Relaxed structures: ScSi2TaO8

Biaxial strain was applied to ScSi2TaO8 in the (110) plane. Positive strain is tensile. The atoms and the rest of the lattice relaxed, so that the only stress is the imposed one.

ScSi2TaO8 (I-4m2), -0.75% biaxial strain in the (110) plane, relaxed in PBEsol (VASP):
{"group": "F222", "cell": {"a": 5.872, "b": 9.111, "c": 9.253}, "sites": [["O", "16k", 0.073, 0.1535, 0.8465], ["O", "16k", 0.1906, 0.0913, 0.4094], ["Sc", "4c", 0.25, 0.25, 0.25], ["Si", "4b", 0, 0, 0.5], ["Si", "4d", 0.25, 0.25, 0.75], ["Ta", "4a", 0, 0, 0]]}

ScSi2TaO8 (I-4m2), +0.75% biaxial strain in the (110) plane, relaxed in PBEsol (VASP):
{"group": "F222", "cell": {"a": 5.961, "b": 9.097, "c": 9.249}, "sites": [["O", "16k", 0.0734, 0.1536, 0.1535], ["O", "16k", 0.1903, 0.0911, 0.5905], ["Sc", "4d", 0.25, 0.25, 0.75], ["Si", "4b", 0, 0, 0.5], ["Si", "4c", 0.25, 0.25, 0.25], ["Ta", "4a", 0, 0, 0]]}

ScSi2TaO8 (I-4m2), +1.5% biaxial strain in the (110) plane, relaxed in PBEsol (VASP):
{"group": "F222", "cell": {"a": 6.005, "b": 9.019, "c": 9.318}, "sites": [["O", "16k", 0.0736, 0.1537, 0.1534], ["O", "16k", 0.1901, 0.0913, 0.5902], ["Sc", "4d", 0.25, 0.25, 0.75], ["Si", "4b", 0, 0, 0.5], ["Si", "4c", 0.25, 0.25, 0.25], ["Ta", "4a", 0, 0, 0]]}

ScSi2TaO8 (I-4m2), +1.5% biaxial strain in the (110) plane, other dimensions held, relaxed in PBEsol (VASP):
{"group": "F222", "cell": {"a": 6.005, "b": 9.18, "c": 9.318}, "sites": [["O", "16k", 0.0736, 0.1538, 0.1537], ["O", "16k", 0.1906, 0.0905, 0.59], ["Sc", "4d", 0.25, 0.25, 0.75], ["Si", "4b", 0, 0, 0.5], ["Si", "4c", 0.25, 0.25, 0.25], ["Ta", "4a", 0, 0, 0]]}
